Computed properties of Y2WMoGe2C (Cm)

This crystal was derived from Y2WMoSi2C (Cm) by replacing Si by Ge.

We optimised the atoms and lattice with plane-wave r2SCAN in VASP, keeping the symmetry. For comparison we relaxed it with PBEsol (VASP) and the machine-learned potential SevenNet-0.

Computing times, on virtual CPUs of a shared Intel Xeon server
Method | k-points | One run
r2SCAN (VASP) | 10×10×6 | 4.7 min on 16 CPUs
PBEsol (VASP) | 10×10×6 | 3.5 min on 6 CPUs
SevenNet-0 | n/a | under 1 s on 1 CPU
One run is the wall time to compute the 7-atom cell from scratch, at fixed geometry with those k-points, plus any analysis of its bands, orbitals and charges, which differs between methods.

The formation energy's elemental references include diamond-cubic C. The density of states is a broadened average over interpolated bands, and can be 20% or more from the value at the Fermi level itself.

data_Y2WMoGe2C
_symmetry_space_group_name_H-M 'Cm'
_symmetry_Int_Tables_number 8
_cell_length_a 11.074
_cell_length_b 3.857
_cell_length_c 7.162
_cell_angle_alpha 90
_cell_angle_beta 124.01
_cell_angle_gamma 90
loop_
_atom_site_label
_atom_site_fract_x
_atom_site_fract_y
_atom_site_fract_z
C1 0.5731 0 0.2961
Ge1 0.4374 0 0.637
Ge2 0.7125 0 0.9555
Y1 0.0032 0 0.005
Y2 0.1458 0 0.5871
Mo1 0.779 0 0.375
W1 0.3695 0 0.2185

Property | Method and value
Formation energy (eV/atom) | r2SCAN gives −0.628, PBEsol gives −0.576, SevenNet-0 gives −0.569
Volume per atom (Å³) | r2SCAN gives 18.11, PBEsol gives 17.68, SevenNet-0 gives 18.72
Bulk modulus (GPa) | SevenNet-0 gives 113
Density of states at E_F (states/eV per atom) | r2SCAN gives 0.25, PBEsol gives 0.27

It has no band gap in r2SCAN, and the states at the Fermi level are mainly Mo d, W d and Y d.

At 0 K, SevenNet-0 finds no imaginary vibration in a supercell of 56 atoms.